Crystal record: ScGaAl6N8 (F-43m)

This crystal was derived from GaAl3N4 (P-43m) by replacing 50% of the Ga by Sc in an ordered pattern.

Structure relaxed by PBEsol in the program VASP. Also run on that structure: the hybrid HSE06 (VASP). Relaxed separately: the machine-learned potential MACE-MPA-0.

Computing times, on virtual CPUs of a shared server
Method | k-points | One run
PBEsol (VASP) | 5×5×5 | not given
r2SCAN (GPAW) | 5×5×5 | 6.5 min on 6 CPUs
HSE06 (VASP) | 3×3×3 | not given
MACE-MPA-0 | n/a | under 1 s on 1 CPU
One run is the wall time to compute the 16-atom cell from scratch, at fixed geometry with those k-points, plus any analysis of its bands, orbitals and charges, which differs between methods.

The crystal is cubic (F-43m). Its primitive cell in fractional coordinates:
a, b, c = 6.299, 6.299, 6.299 Å; α, β, γ = 120°, 60°, 120°
N 0.1168 0.3723 0.6277
N 0.6056 0.8685 0.1315
N 0.6277 0.8832 0.6277
N 0.1315 0.3944 0.1315
N 0.6277 0.3723 0.1168
N 0.1315 0.8685 0.6056
N 0.6277 0.3723 0.6277
N 0.1315 0.8685 0.1315
Al 0.0013 0.5013 0.4987
Al 0.4987 0.9987 0.0013
Al 0.4987 0.9987 0.4987
Al 0.0013 0.5013 0.0013
Al 0.0013 0.9987 0.4987
Al 0.4987 0.5013 0.0013
Sc 0 0 0
Ga 0.5 0.5 0.5

Property | Method and value
Band gap (eV) | PBEsol gives 3.29, HSE06 gives 4.62
Formation energy (eV/atom) | PBEsol gives −1.369, MACE-MPA-0 gives −1.314
Volume per atom (Å³) | PBEsol gives 11.05, MACE-MPA-0 gives 11.28
Mean static permittivity | PBEsol gives 9.5
Bulk modulus (GPa) | PBEsol gives 190, MACE-MPA-0 gives 177

In PBEsol the valence edge is mainly N p.

At 0 K, PBEsol finds no imaginary vibration at the zone centre. Its PBEsol energy of mixing from GaAl3N4 and ScAl3N4 in the P-43m structure is +6 meV/atom.